Relaxed structures: In5Te2SeS2

Films of In5Te2SeS2 with (11-20) faces were cut to different thicknesses. Each has the bulk's composition, and bare surfaces. Indices refer to the conventional cell of the ordered crystal (R-3m). The in-plane lattice was held at the bulk's, and all atoms relaxed.

In5Te2SeS2 (R-3m), relaxed in PBEsol:
{"group": "R-3m", "cell": {"a": 4.147, "c": 50.797}, "sites": [["In", "3b", 0, 0, 0.5], ["In", "6c", 0, 0, 0.1066], ["In", "6c", 0, 0, 0.3007], ["S", "6c", 0, 0, 0.1986], ["Se", "3a", 0, 0, 0], ["Te", "6c", 0, 0, 0.4023]]}

The (11-20) surface of In5Te2SeS2 (R-3m), 4.1 Å film, relaxed in r2SCAN:
20
Lattice="17.7152 0.0773 0 -1.01 7.1417 0 0 0 15.0738" pbc="T T F"
Te 13.864 0.705 6.034
Te 2.841 6.514 6.034
In 8.858 0.039 6.464
S 6.44 3.282 6.549
Se -0.505 3.571 6.45
S 10.265 3.937 6.549
In 1.501 1.594 6.856
In 15.204 5.625 6.856
In 11.967 2.323 7.471
In 4.738 4.896 7.471
In 5.243 1.325 7.603
In 11.462 5.894 7.603
In 15.709 2.054 8.217
In 0.996 5.165 8.217
S 10.77 0.366 8.524
S 5.935 6.853 8.524
Se 0 0 8.624
In 8.353 3.609 8.61
Te 3.346 2.943 9.04
Te 13.359 4.276 9.04

The (11-20) surface of In5Te2SeS2 (R-3m), 4.1 Å film, relaxed in PBEsol:
20
Lattice="17.1008 0.0002 0 -1.006 7.1128 0 0 0 15.0738" pbc="T T F"
Te 13.45 0.62 6.027
Te 2.645 6.493 6.027
Se -0.503 3.556 6.37
In 8.55 0 6.486
S 6.215 3.211 6.506
S 9.88 3.902 6.506
In 1.431 1.551 6.872
In 14.664 5.562 6.872
In 11.554 2.269 7.438
In 4.541 4.844 7.438
In 5.044 1.288 7.635
In 11.051 5.825 7.635
In 15.167 2.005 8.202
In 0.928 5.108 8.202
S 10.383 0.346 8.568
In 8.047 3.557 8.588
S 5.712 6.767 8.568
Se 0 0 8.704
Te 3.148 2.937 9.047
Te 12.947 4.177 9.047

The (11-20) surface of In5Te2SeS2 (R-3m), 6.2 Å film, relaxed in r2SCAN:
30
Lattice="17.7152 0.0773 0 -1.01 7.1417 0 0 0 17.1475" pbc="T T F"
In 11.303 2.611 6.247
In 5.402 4.608 6.247
In 8.858 0.039 6.371
Te 14.095 0.33 6.48
Te 2.61 6.889 6.48
Se -0.505 3.571 6.659
In 1.576 1.734 6.814
S 6.897 2.346 6.844
S 9.808 4.873 6.844
In 15.129 5.484 6.814
Se 0 0 8.574
In 5.634 0.849 8.574
S 10.361 1.232 8.574
In 15.589 1.945 8.574
Te 3.258 3.397 8.574
In 8.353 3.609 8.574
Te 13.447 3.822 8.574
In 1.116 5.274 8.574
S 6.344 5.987 8.574
In 11.071 6.37 8.574
In 1.576 1.734 10.334
S 6.897 2.346 10.303
S 9.808 4.873 10.303
In 15.129 5.484 10.334
Se -0.505 3.571 10.489
Te 14.095 0.33 10.668
Te 2.61 6.889 10.668
In 8.858 0.039 10.776
In 11.303 2.611 10.9
In 5.402 4.608 10.9

The (11-20) surface of In5Te2SeS2 (R-3m), 6.2 Å film, relaxed in PBEsol:
30
Lattice="17.1008 0.0002 0 -1.006 7.1128 0 0 0 17.1475" pbc="T T F"
In 10.873 2.502 6.279
In 5.221 4.611 6.279
In 8.55 0 6.385
Te 13.555 0.385 6.481
Te 2.54 6.728 6.481
Se -0.503 3.556 6.671
In 1.565 1.679 6.821
S 6.645 2.272 6.827
S 9.449 4.841 6.827
In 14.529 5.434 6.821
Se 0 0 8.574
In 5.398 0.792 8.574
S 9.947 1.196 8.574
In 15.055 1.966 8.574
Te 3.256 3.331 8.574
In 8.047 3.557 8.574
Te 12.839 3.782 8.574
In 1.04 5.147 8.574
S 6.148 5.917 8.574
In 10.696 6.321 8.574
In 1.565 1.679 10.327
S 6.645 2.272 10.321
S 9.449 4.841 10.321
In 14.529 5.434 10.327
Se -0.503 3.556 10.477
Te 13.555 0.385 10.666
Te 2.54 6.728 10.666
In 8.55 0 10.762
In 10.873 2.502 10.868
In 5.221 4.611 10.868

The (11-20) surface of In5Te2SeS2 (R-3m), 8.3 Å film, relaxed in r2SCAN:
40
Lattice="17.7152 0.0773 0 -1.01 7.1417 0 0 0 19.2213" pbc="T T F"
Te 14.101 0.207 6.162
Te 2.604 7.012 6.162
In 11.357 2.621 6.329
In 5.348 4.598 6.329
In 8.858 0.039 6.424
Se -0.505 3.571 6.573
In 1.524 1.69 6.983
S 6.996 2.402 6.959
S 9.709 4.817 6.959
In 15.181 5.529 6.983
In 15.542 1.883 8.14
In 1.163 5.336 8.14
In 5.405 0.992 8.355
In 11.3 6.227 8.355
Se 0 0 8.578
Te 3.341 3.33 8.601
Te 13.364 3.889 8.601
S 10.345 1.193 8.669
In 8.353 3.609 8.74
S 6.36 6.025 8.669
In 8.858 0.039 10.481
Te 13.869 0.318 10.62
S 6.865 2.455 10.552
Se -0.505 3.571 10.643
S 9.84 4.764 10.552
Te 2.836 6.901 10.62
In 11.805 2.656 10.866
In 4.9 4.563 10.866
In 1.668 1.765 11.081
In 15.037 5.454 11.081
In 15.686 1.958 12.238
In 1.019 5.261 12.238
S 10.214 1.246 12.262
S 6.491 5.973 12.262
Se 0 0 12.649
In 8.353 3.609 12.798
In 5.853 1.027 12.892
In 10.852 6.192 12.892
Te 3.109 3.441 13.059
Te 13.596 3.778 13.059

The (11-20) surface of In5Te2SeS2 (R-3m), 8.3 Å film, relaxed in PBEsol:
40
Lattice="17.1008 0.0002 0 -1.006 7.1128 0 0 0 19.2213" pbc="T T F"
Te 13.568 0.36 6.257
Te 2.527 6.753 6.257
In 10.938 2.498 6.381
In 5.157 4.615 6.381
In 8.55 0 6.488
Se -0.503 3.556 6.583
In 1.471 1.591 6.918
S 6.725 2.307 6.89
S 9.37 4.806 6.89
In 14.624 5.522 6.918
In 15.032 1.915 8.296
In 1.063 5.198 8.296
In 5.244 0.879 8.373
In 10.851 6.234 8.373
Te 3.245 3.216 8.589
Te 12.85 3.897 8.589
Se 0 0 8.684
S 9.96 1.238 8.738
In 8.047 3.557 8.661
S 6.135 5.875 8.738
S 6.638 2.318 10.483
Se -0.503 3.556 10.537
S 9.457 4.795 10.483
In 8.55 0 10.56
Te 13.353 0.341 10.632
Te 2.742 6.772 10.632
In 11.354 2.678 10.848
In 4.741 4.435 10.848
In 1.566 1.642 10.925
In 14.529 5.471 10.925
S 9.873 1.249 12.332
In 15.127 1.966 12.303
In 0.968 5.147 12.303
S 6.222 5.864 12.332
Se 0 0 12.638
In 8.047 3.557 12.733
In 5.66 1.059 12.84
In 10.435 6.054 12.84
Te 3.03 3.197 12.964
Te 13.065 3.916 12.964
